Relaxed structures: ZrTa3Nb4

In ZrTa3Nb4, one Zr atom in 4 was replaced by Na, Ti or Hf. All runs used one cell of 32 atoms, in which the atoms and the lattice relaxed.

ZrTa3Nb4 (P4/mmm), relaxed in r2SCAN:
{"group": "P4/mmm", "cell": {"a": 4.709, "c": 6.693}, "sites": [["Nb", "4i", 0, 0.5, 0.2584], ["Ta", "1b", 0, 0, 0.5], ["Ta", "1c", 0.5, 0.5, 0], ["Ta", "1d", 0.5, 0.5, 0.5], ["Zr", "1a", 0, 0, 0]]}

Na substituting for Zr in ZrTa3Nb4 (P4/mmm), 1 in 4, relaxed in r2SCAN:
{"group": "I4/mmm", "cell": {"a": 9.405, "c": 13.386}, "sites": [["Na", "2a", 0, 0, 0], ["Nb", "16n", 0, 0.2463, 0.1277], ["Nb", "16n", 0, 0.2541, 0.3692], ["Ta", "4d", 0, 0.5, 0.25], ["Ta", "4e", 0, 0, 0.2557], ["Ta", "8f", 0.25, 0.25, 0.25], ["Ta", "8h", 0.2453, 0.2453, 0.5], ["Zr", "2b", 0, 0, 0.5], ["Zr", "4c", 0, 0.5, 0]]}

Na substituting for Zr in ZrTa3Nb4 (P4/mmm), 1 in 4, relaxed in PBEsol:
{"group": "I4/mmm", "cell": {"a": 9.32, "c": 13.265}, "sites": [["Na", "2a", 0, 0, 0], ["Nb", "16n", 0, 0.2476, 0.1277], ["Nb", "16n", 0, 0.2537, 0.3698], ["Ta", "4d", 0, 0.5, 0.25], ["Ta", "4e", 0, 0, 0.2546], ["Ta", "8f", 0.25, 0.25, 0.25], ["Ta", "8h", 0.2456, 0.2456, 0.5], ["Zr", "2b", 0, 0, 0.5], ["Zr", "4c", 0, 0.5, 0]]}

Ti substituting for Zr in ZrTa3Nb4 (P4/mmm), 1 in 4, relaxed in r2SCAN:
{"group": "I4/mmm", "cell": {"a": 9.396, "c": 13.328}, "sites": [["Nb", "16n", 0, 0.2462, 0.1268], ["Nb", "16n", 0, 0.2507, 0.3703], ["Ta", "4d", 0, 0.5, 0.25], ["Ta", "4e", 0, 0, 0.2482], ["Ta", "8f", 0.25, 0.25, 0.25], ["Ta", "8h", 0.2477, 0.2477, 0], ["Ti", "2a", 0, 0, 0], ["Zr", "2b", 0, 0, 0.5], ["Zr", "4c", 0, 0.5, 0]]}

Ti substituting for Zr in ZrTa3Nb4 (P4/mmm), 1 in 4, relaxed in PBEsol:
{"group": "I4/mmm", "cell": {"a": 9.315, "c": 13.19}, "sites": [["Nb", "16n", 0, 0.2463, 0.1262], ["Nb", "16n", 0, 0.2507, 0.3711], ["Ta", "4d", 0, 0.5, 0.25], ["Ta", "4e", 0, 0, 0.248], ["Ta", "8f", 0.25, 0.25, 0.25], ["Ta", "8h", 0.2475, 0.2475, 0], ["Ti", "2a", 0, 0, 0], ["Zr", "2b", 0, 0, 0.5], ["Zr", "4c", 0, 0.5, 0]]}

Hf substituting for Zr in ZrTa3Nb4 (P4/mmm), 1 in 4, relaxed in r2SCAN:
{"group": "I4/mmm", "cell": {"a": 9.411, "c": 13.393}, "sites": [["Hf", "2a", 0, 0, 0], ["Nb", "16n", 0, 0.2494, 0.3708], ["Nb", "16n", 0, 0.2504, 0.1292], ["Ta", "4d", 0, 0.5, 0.25], ["Ta", "4e", 0, 0, 0.2479], ["Ta", "8f", 0.25, 0.25, 0.25], ["Ta", "8h", 0.2485, 0.2485, 0], ["Zr", "2b", 0, 0, 0.5], ["Zr", "4c", 0, 0.5, 0]]}

Hf substituting for Zr in ZrTa3Nb4 (P4/mmm), 1 in 4, relaxed in PBEsol:
{"group": "I4/mmm", "cell": {"a": 9.335, "c": 13.233}, "sites": [["Hf", "2a", 0, 0, 0], ["Nb", "16n", 0, 0.2497, 0.3718], ["Nb", "16n", 0, 0.2502, 0.1286], ["Ta", "4d", 0, 0.5, 0.25], ["Ta", "4e", 0, 0, 0.2486], ["Ta", "8f", 0.25, 0.25, 0.25], ["Ta", "8h", 0.2484, 0.2484, 0], ["Zr", "2b", 0, 0, 0.5], ["Zr", "4c", 0, 0.5, 0]]}
